Crystal record: PbP2Te4 (R-3m)

PbP2Te4 was built from GeAs2Te4 (R-3m) by replacing Ge by Pb, then replacing As by P.

We optimised the atoms and lattice with plane-wave r2SCAN+rVV10 in our DFT code, keeping the symmetry. We then ran the hybrid HSE06 (our DFT code) and MS-B86bl (VASP) on the result. For comparison we relaxed it with rVV10 (our DFT code).

Computing times, on virtual CPUs of a shared AMD EPYC server
Method | k-points | One run
r2SCAN+rVV10 (our DFT code) | 6×6×6 | 58 s on 1 CPU
r2SCAN+rVV10 (VASP) | 6×6×6 | not given
rVV10 (our DFT code) | 6×6×6 | 24 s on 1 CPU
MS-B86bl (VASP) | 6×6×6 | not given
LAK (VASP) | 6×6×6 | not given
HSE06 (our DFT code) | 4×4×4 | 36 s on 2 CPUs
sX-LDA (VASP) | 4×4×4 | not given
One run is the wall time to compute the 7-atom cell from scratch, at fixed geometry with those k-points, plus any analysis of its bands, orbitals and charges, which differs between methods.

Spin-orbit coupling is left out of the properties listed below, though the crystal holds Pb and Te. The formation energy's elemental references include orthorhombic P. MS-B86bl is a meta-GGA “made simple”, meant for molecules on metals. MS-B86bl typically makes a semiconductor's gap 0.8 eV too narrow.

Trigonal, R-3m (No. 166, hexagonal axes), with a = 4.075 Å, c = 40.877 Å
Pb 3a (0, 0, 0)
P 6c (0, 0, 0.4275)
Te 6c (0, 0, 0.1294), 6c (0, 0, 0.2809)

Property | Method and value
Band gap (eV) | r2SCAN+rVV10 gives 0.60, HSE06 gives 0.77, rVV10 gives 0.11, MS-B86bl gives 0.39
Formation energy (eV/atom) | r2SCAN+rVV10 gives 0.051, rVV10 gives 0.063
Volume per atom (Å³) | r2SCAN+rVV10 gives 27.99, rVV10 gives 29.29
Bulk modulus (GPa) | rVV10 gives 42
Harmonic-mean electron mass (m_e) | MS-B86bl gives 0.095
Harmonic-mean hole mass (m_e) | r2SCAN+rVV10 gives 0.29, MS-B86bl gives 0.19
Shear modulus (GPa) | rVV10 gives 26

In r2SCAN+rVV10 the gap is nearly direct; the valence edge is mainly Te p; the conduction edge is mainly P p and Te s. In VASP, r2SCAN+rVV10 gives a harmonic-mean hole mass of 0.22 m_e.

At 0 K, r2SCAN+rVV10 finds it unstable, with imaginary vibration at the zone centre (down to 47i cm⁻¹), though LDA in the program VASP finds no imaginary vibration at the zone centre. In r2SCAN+rVV10 it is unstable against its elements.